Relaxed structures: SrCa2Zn2Si2

Films of SrCa2Zn2Si2 with (11-20) faces were cut to different thicknesses. Each has the bulk's composition, and bare surfaces. Indices refer to the conventional cell of the ordered crystal (R-3m). The in-plane lattice was held at the bulk's, and all atoms relaxed.

SrCa2Zn2Si2 (R-3m), relaxed in PBEsol:
{"group": "R-3m", "cell": {"a": 4.173, "c": 35.537}, "sites": [["Ca", "6c", 0, 0, 0.1189], ["Si", "6c", 0, 0, 0.2699], ["Sr", "3a", 0, 0, 0], ["Zn", "6c", 0, 0, 0.3977]]}

The (11-20) surface of SrCa2Zn2Si2 (R-3m), 4.2 Å film, relaxed in r2SCAN:
14
Lattice="12.2893 0.024 0 -1.451 7.1327 0 0 0 15.0868" pbc="T T F"
Sr -0.725 3.566 6.448
Zn 9.856 0.474 6.536
Zn 0.983 6.683 6.536
Si 1.996 1.856 6.581
Ca 7.415 2.598 6.62
Ca 3.424 4.559 6.62
Si 8.842 5.301 6.581
Ca 4.149 0.992 8.466
Si 9.568 1.735 8.506
Si 1.27 5.422 8.506
Ca 6.689 6.164 8.466
Sr 0 0 8.639
Zn 1.708 3.116 8.55
Zn 9.13 4.04 8.55

The (11-20) surface of SrCa2Zn2Si2 (R-3m), 4.2 Å film, relaxed in PBEsol:
14
Lattice="12.0883 0.0002 0 -1.441 7.0835 0 0 0 15.0868" pbc="T T F"
Zn 9.691 0.476 6.505
Sr -0.72 3.542 6.469
Zn 0.956 6.608 6.505
Si 1.964 1.832 6.58
Ca 7.307 2.573 6.611
Ca 3.34 4.511 6.611
Si 8.683 5.252 6.58
Ca 4.06 0.969 8.476
Si 9.404 1.71 8.507
Si 1.244 5.373 8.507
Ca 6.587 6.115 8.476
Sr 0 0 8.617
Zn 1.677 3.066 8.582
Zn 8.971 4.018 8.582

The (11-20) surface of SrCa2Zn2Si2 (R-3m), 6.3 Å film, relaxed in r2SCAN:
21
Lattice="12.2893 0.024 0 -1.451 7.1327 0 0 0 17.1735" pbc="T T F"
Sr -0.725 3.566 6.24
Si 2.035 1.817 6.4
Si 8.803 5.34 6.4
Zn 9.877 0.538 6.506
Zn 0.962 6.619 6.506
Ca 7.6 2.716 6.587
Ca 3.239 4.441 6.587
Sr 0 0 8.587
Ca 4.07 1.016 8.587
Si 9.669 1.89 8.587
Zn 1.657 2.81 8.587
Zn 9.181 4.347 8.587
Si 1.169 5.267 8.587
Ca 6.768 6.141 8.587
Ca 7.6 2.716 10.586
Ca 3.239 4.441 10.586
Zn 9.877 0.538 10.668
Zn 0.962 6.619 10.668
Si 2.035 1.817 10.774
Si 8.803 5.34 10.774
Sr -0.725 3.566 10.934

The (11-20) surface of SrCa2Zn2Si2 (R-3m), 6.3 Å film, relaxed in PBEsol:
21
Lattice="12.0883 0.0002 0 -1.441 7.0835 0 0 0 17.1735" pbc="T T F"
Sr -0.72 3.542 6.286
Si 2.02 1.82 6.393
Si 8.627 5.264 6.393
Zn 9.715 0.512 6.524
Zn 0.932 6.572 6.524
Ca 7.426 2.657 6.631
Ca 3.222 4.426 6.631
Sr 0 0 8.587
Ca 4.026 0.997 8.587
Si 9.528 1.877 8.587
Zn 1.633 2.774 8.587
Zn 9.015 4.31 8.587
Si 1.119 5.207 8.587
Ca 6.621 6.087 8.587
Ca 7.426 2.657 10.542
Ca 3.222 4.426 10.542
Zn 9.715 0.512 10.649
Zn 0.932 6.572 10.649
Si 2.02 1.82 10.78
Si 8.627 5.264 10.78
Sr -0.72 3.542 10.887

The (11-20) surface of SrCa2Zn2Si2 (R-3m), 8.3 Å film, relaxed in r2SCAN:
28
Lattice="12.2893 0.024 0 -1.451 7.1327 0 0 0 19.2603" pbc="T T F"
Sr -0.725 3.566 6.388
Si 2.048 1.879 6.462
Si 8.79 5.278 6.462
Zn 9.683 0.391 6.665
Ca 7.354 2.685 6.665
Ca 3.484 4.472 6.665
Zn 1.155 6.766 6.665
Sr 0 0 8.509
Si 9.646 1.923 8.51
Si 1.193 5.234 8.51
Zn 1.708 2.86 8.627
Zn 9.131 4.297 8.627
Ca 4.255 1.023 8.685
Ca 6.583 6.134 8.685
Zn 9.856 0.73 10.633
Ca 7.309 2.567 10.575
Ca 3.53 4.589 10.575
Zn 0.982 6.426 10.633
Si 1.918 1.668 10.75
Si 8.92 5.489 10.75
Sr -0.725 3.566 10.751
Ca 4.21 0.906 12.596
Zn 1.881 3.199 12.595
Zn 8.958 3.958 12.595
Ca 6.629 6.251 12.596
Si 9.516 1.711 12.798
Si 1.323 5.445 12.798
Sr 0 0 12.873

The (11-20) surface of SrCa2Zn2Si2 (R-3m), 8.3 Å film, relaxed in PBEsol:
28
Lattice="12.0883 0.0002 0 -1.441 7.0835 0 0 0 19.2603" pbc="T T F"
Sr -0.72 3.542 6.405
Si 2.045 1.862 6.466
Si 8.602 5.221 6.466
Zn 9.517 0.396 6.644
Zn 1.13 6.687 6.644
Ca 7.217 2.637 6.696
Ca 3.431 4.446 6.696
Sr 0 0 8.506
Si 9.502 1.9 8.516
Si 1.145 5.184 8.516
Zn 1.661 2.821 8.631
Zn 8.986 4.263 8.631
Ca 4.169 0.984 8.704
Ca 6.478 6.1 8.704
Zn 9.706 0.721 10.629
Ca 7.199 2.558 10.556
Ca 3.448 4.525 10.556
Zn 0.941 6.363 10.629
Si 1.866 1.642 10.744
Si 8.781 5.442 10.744
Sr -0.72 3.542 10.754
Ca 4.151 0.905 12.564
Zn 1.85 3.146 12.616
Zn 8.797 3.938 12.616
Ca 6.496 6.179 12.564
Si 9.323 1.679 12.795
Si 1.325 5.404 12.795
Sr 0 0 12.855

The (11-20) surface of SrCa2Zn2Si2 (R-3m), 10.4 Å film, relaxed in r2SCAN:
35
Lattice="12.2893 0.024 0 -1.451 7.1327 0 0 0 21.347" pbc="T T F"
Sr -0.725 3.566 6.304
Si 2.084 1.849 6.396
Si 8.755 5.307 6.396
Zn 9.701 0.446 6.614
Ca 7.42 2.692 6.624
Ca 3.418 4.464 6.624
Zn 1.137 6.711 6.614
Sr 0 0 8.482
Si 9.633 1.932 8.547
Si 1.206 5.225 8.547
Ca 4.229 0.984 8.646
Zn 1.727 2.828 8.564
Zn 9.111 4.329 8.564
Ca 6.609 6.173 8.646
Zn 9.861 0.701 10.674
Si 1.954 1.688 10.674
Ca 7.394 2.721 10.674
Sr -0.725 3.566 10.674
Ca 3.444 4.436 10.674
Si 8.885 5.469 10.674
Zn 0.977 6.455 10.674
Ca 4.229 0.984 12.701
Ca 6.609 6.173 12.701
Si 9.633 1.932 12.8
Zn 1.727 2.828 12.783
Zn 9.111 4.329 12.783
Si 1.206 5.225 12.8
Sr 0 0 12.865
Zn 9.701 0.446 14.733
Ca 7.42 2.692 14.723
Ca 3.418 4.464 14.723
Zn 1.137 6.711 14.733
Si 2.084 1.849 14.951
Sr -0.725 3.566 15.043
Si 8.755 5.307 14.951

The (11-20) surface of SrCa2Zn2Si2 (R-3m), 10.4 Å film, relaxed in PBEsol:
35
Lattice="12.0883 0.0002 0 -1.441 7.0835 0 0 0 21.347" pbc="T T F"
Sr -0.72 3.542 6.337
Si 2.083 1.837 6.403
Si 8.564 5.247 6.403
Zn 9.559 0.449 6.61
Zn 1.088 6.635 6.61
Ca 7.277 2.647 6.663
Ca 3.371 4.437 6.663
Sr 0 0 8.496
Si 9.477 1.909 8.557
Zn 1.689 2.792 8.571
Zn 8.958 4.292 8.571
Si 1.171 5.175 8.557
Ca 4.152 0.949 8.669
Ca 6.496 6.135 8.669
Zn 9.707 0.697 10.674
Si 1.91 1.66 10.674
Ca 7.264 2.7 10.674
Sr -0.72 3.542 10.674
Ca 3.383 4.383 10.674
Si 8.737 5.423 10.674
Zn 0.94 6.387 10.674
Ca 4.152 0.949 12.678
Ca 6.496 6.135 12.678
Si 9.477 1.909 12.79
Zn 1.689 2.792 12.776
Zn 8.958 4.292 12.776
Si 1.171 5.175 12.79
Sr 0 0 12.851
Zn 9.559 0.449 14.737
Ca 7.277 2.647 14.684
Ca 3.371 4.437 14.684
Zn 1.088 6.635 14.737
Si 2.083 1.837 14.945
Si 8.564 5.247 14.945
Sr -0.72 3.542 15.01
